Tetragonal Ti3Zn2Sn from first principles

This crystal was built from Ti3Zn2Ga (P4/mmm) by replacing Ga by Sn.

Method
Our DFT code relaxed the cell in r2SCAN, with our DFT code's soft PAW datasets, plane waves to 500 eV, Gaussian smearing of 0.1 eV. A copy was also relaxed with the hybrid HSE06 (our DFT code) and PBEsol (our DFT code).

Computing times, on virtual CPUs of a shared AMD EPYC server
Method | k-points | One run
r2SCAN (our DFT code) | 15×15×4 | 48 s on 1 CPU
r2SCAN (GPAW) | 15×15×4 | not given
PBEsol (our DFT code) | 15×15×4 | 32 s on 1 CPU
r2SCAN+SOC (our DFT code) | 15×15×4 | 83 s on 2 CPUs
HSE06 (our DFT code) | 12×12×3 | 38 s on 6 CPUs
HSEsol (our DFT code) | 12×12×3 | 26 s on 6 CPUs
One run is the wall time to compute the 6-atom cell from scratch, at fixed geometry with those k-points, plus any analysis of its bands, orbitals and charges, which differs between methods.

HSE06 tends to make a metal's bands too wide and its moments too large, so a GGA is often nearer to measurement. The density of states is a broadened average over interpolated bands, and can be 20% or more from the value at the Fermi level itself.

Structure
The crystal is tetragonal (P4/mmm). Its primitive cell in JSON:
{"lattice_angstrom": [[-2.9217, 0.0, 0.0], [0.0, -2.9217, 0.0], [0.0, 0.0, 11.6346]], "species": ["Ti", "Ti", "Ti", "Zn", "Zn", "Sn"], "fractional": [[0.0, 0.0, 0.0], [0.0, 0.0, 0.3107], [0.0, 0.0, 0.6893], [0.5, 0.5, 0.156], [0.5, 0.5, 0.844], [0.5, 0.5, 0.5]]}

Properties
Formation energy (eV/atom): r2SCAN gives −0.200, HSE06 gives −0.155, PBEsol gives −0.216
Volume per atom (Å³): r2SCAN gives 16.55, HSE06 gives 16.63, PBEsol gives 16.16
Bulk modulus (GPa): HSE06 gives 113, PBEsol gives 118
Density of states at E_F (states/eV per atom): r2SCAN gives 0.85, HSE06 gives 0.63, PBEsol gives 0.93
Shear modulus (GPa): PBEsol gives 48
Debye temperature from elasticity (K): PBEsol gives 353

It has no band gap in r2SCAN, and the states at the Fermi level are mainly Ti d. It has none in HSE06 or HSEsol either. The machine-learned potential SevenNet-0 has no result, as it relaxes the crystal to another structure.

Stability
At 0 K, r2SCAN finds no imaginary vibration at the zone centre.